Relaxed structures: CsUF6

In CsUF6, every Cs atom was replaced by K, Rb or Tl. Each began in the structure of CsUF6, and the atoms and the lattice relaxed within its symmetry.

CsUF6 (R-3), spin-polarized, relaxed in PBEsol (our DFT code):
{"group": "R-3", "cell": {"a": 8.104, "c": 8.386}, "sites": [["Cs", "3b", 0, 0, 0.5], ["F", "18f", 0.0585, 0.8307, 0.1479], ["U", "3a", 0, 0, 0]]}

CsUF6 (R-3), spin-polarized, relaxed in LDA+U (our DFT code):
{"group": "R-3", "cell": {"a": 7.724, "c": 7.967}, "sites": [["Cs", "3b", 0, 0, 0.5], ["F", "18f", 0.0422, 0.8107, 0.1574], ["U", "3a", 0, 0, 0]]}

CsUF6 (R-3), spin-polarized, relaxed in optPBE-vdW (VASP):
{"group": "R-3", "cell": {"a": 8.059, "c": 8.306}, "sites": [["Cs", "3b", 0, 0, 0.5], ["F", "18f", 0.0454, 0.8181, 0.1517], ["U", "3a", 0, 0, 0]]}

CsUF6 (R-3), spin-polarized, relaxed in r2SCAN (our DFT code):
{"group": "R-3", "cell": {"a": 8.02, "c": 8.299}, "sites": [["Cs", "3b", 0, 0, 0.5], ["F", "18f", 0.0464, 0.8197, 0.1505], ["U", "3a", 0, 0, 0]]}

CsUF6 (R-3), spin-polarized, relaxed in HISS (our DFT code):
{"group": "R-3", "cell": {"a": 8.178, "c": 8.636}, "sites": [["Cs", "3b", 0, 0, 0.5], ["F", "18f", 0.06, 0.8341, 0.1427], ["U", "3a", 0, 0, 0]]}

CsUF6 (R-3), spin-polarized, relaxed in HSE06 (our DFT code):
{"group": "R-3", "cell": {"a": 8.242, "c": 8.685}, "sites": [["Cs", "3b", 0, 0, 0.5], ["F", "18f", 0.0638, 0.8382, 0.1418], ["U", "3a", 0, 0, 0]]}

KUF6 (R-3), spin-polarized, relaxed in LDA+U (our DFT code):
{"group": "R-3", "cell": {"a": 7.291, "c": 7.482}, "sites": [["F", "18f", 0.0497, 0.8065, 0.1725], ["K", "3b", 0, 0, 0.5], ["U", "3a", 0, 0, 0]]}

KUF6 (R-3), spin-polarized, relaxed in r2SCAN (our DFT code):
{"group": "R-3", "cell": {"a": 7.554, "c": 7.754}, "sites": [["F", "18f", 0.0534, 0.8143, 0.1648], ["K", "3b", 0, 0, 0.5], ["U", "3a", 0, 0, 0]]}

KUF6 (R-3), spin-polarized, relaxed in HSE06 (our DFT code):
{"group": "R-3", "cell": {"a": 7.742, "c": 8.229}, "sites": [["F", "18f", 0.0667, 0.828, 0.1512], ["K", "3b", 0, 0, 0.5], ["U", "3a", 0, 0, 0]]}

RbUF6 (R-3), spin-polarized, relaxed in LDA+U (our DFT code):
{"group": "R-3", "cell": {"a": 7.473, "c": 7.658}, "sites": [["F", "18f", 0.0468, 0.8085, 0.1664], ["Rb", "3b", 0, 0, 0.5], ["U", "3a", 0, 0, 0]]}

RbUF6 (R-3), spin-polarized, relaxed in r2SCAN (our DFT code):
{"group": "R-3", "cell": {"a": 7.746, "c": 7.953}, "sites": [["F", "18f", 0.0508, 0.8168, 0.1591], ["Rb", "3b", 0, 0, 0.5], ["U", "3a", 0, 0, 0]]}

RbUF6 (R-3), spin-polarized, relaxed in HSE06 (our DFT code):
{"group": "R-3", "cell": {"a": 7.947, "c": 8.379}, "sites": [["F", "18f", 0.0647, 0.8319, 0.148], ["Rb", "3b", 0, 0, 0.5], ["U", "3a", 0, 0, 0]]}

TlUF6 (R-3), spin-polarized, relaxed in LDA+U (our DFT code):
{"group": "R-3", "cell": {"a": 7.479, "c": 7.672}, "sites": [["F", "18f", 0.0465, 0.807, 0.1647], ["Tl", "3b", 0, 0, 0.5], ["U", "3a", 0, 0, 0]]}

TlUF6 (R-3), spin-polarized, relaxed in optPBE-vdW (VASP):
{"group": "R-3", "cell": {"a": 7.838, "c": 8.067}, "sites": [["F", "18f", 0.05, 0.8155, 0.1569], ["Tl", "3b", 0, 0, 0.5], ["U", "3a", 0, 0, 0]]}

TlUF6 (R-3), spin-polarized, relaxed in r2SCAN (our DFT code):
{"group": "R-3", "cell": {"a": 7.731, "c": 7.97}, "sites": [["F", "18f", 0.0505, 0.8151, 0.1576], ["Tl", "3b", 0, 0, 0.5], ["U", "3a", 0, 0, 0]]}

TlUF6 (R-3), spin-polarized, relaxed in HISS (our DFT code):
{"group": "R-3", "cell": {"a": 7.89, "c": 8.496}, "sites": [["F", "18f", 0.0619, 0.8276, 0.1449], ["Tl", "3b", 0, 0, 0.5], ["U", "3a", 0, 0, 0]]}

TlUF6 (R-3), spin-polarized, relaxed in HSE06 (our DFT code):
{"group": "R-3", "cell": {"a": 7.954, "c": 8.557}, "sites": [["F", "18f", 0.066, 0.832, 0.1437], ["Tl", "3b", 0, 0, 0.5], ["U", "3a", 0, 0, 0]]}
